Relaxed structures: Ba2ScTaO6

One point defect at a time was put into Ba2ScTaO6: Ba vacancy; Ta interstitial. The perfect cell has 30 atoms. Its lattice was held, and the atoms relaxed.

A neutral Ba vacancy in Ba2ScTaO6 (P4/mmm), 30-atom cell, spin-polarized, relaxed in r2SCAN (VASP):
{"group": "Cmm2", "cell": {"a": 5.81, "b": 17.429, "c": 8.335}, "sites": [["Ba", "2a", 0, 0, 0.7361], ["Ba", "4e", 0, 0.3319, 0.7453], ["Ba", "4e", 0, 0.3358, 0.2541], ["O", "2b", 0, 0.5, 0.2332], ["O", "2b", 0, 0.5, 0.7673], ["O", "4c", 0.25, 0.25, 0.5004], ["O", "4c", 0.25, 0.25, 0.9982], ["O", "4e", 0, 0.1673, 0.7652], ["O", "4e", 0, 0.1727, 0.2345], ["O", "8f", 0.2404, 0.4137, 0.509], ["O", "8f", 0.2454, 0.4146, 0.9962], ["Sc", "2b", 0, 0.5, 0.4865], ["Sc", "4e", 0, 0.1648, 0.4914], ["Ta", "2b", 0, 0.5, 0.0031], ["Ta", "4e", 0, 0.1638, 0.0016]]}

A neutral Ba vacancy in Ba2ScTaO6 (P4/mmm), 30-atom cell, spin-polarized, relaxed in PBEsol (Quantum ESPRESSO) (doubtful):
{"group": "Cmm2", "cell": {"a": 5.779, "b": 17.336, "c": 8.286}, "sites": [["Ba", "2b", 0, 0.5, 0.2693], ["Ba", "4e", 0, 0.164, 0.741], ["Ba", "4e", 0, 0.1679, 0.259], ["O", "2a", 0, 0, 0.2347], ["O", "2a", 0, 0, 0.7656], ["O", "4c", 0.25, 0.25, 0.0018], ["O", "4c", 0.25, 0.25, 0.5004], ["O", "4e", 0, 0.3275, 0.7647], ["O", "4e", 0, 0.3324, 0.2364], ["O", "8f", 0.2407, 0.0863, 0.4899], ["O", "8f", 0.2456, 0.0852, 0.0039], ["Sc", "2a", 0, 0, 0.511], ["Sc", "4e", 0, 0.3356, 0.5076], ["Ta", "2a", 0, 0, 0.9972], ["Ta", "4e", 0, 0.3359, 0.9984]]}
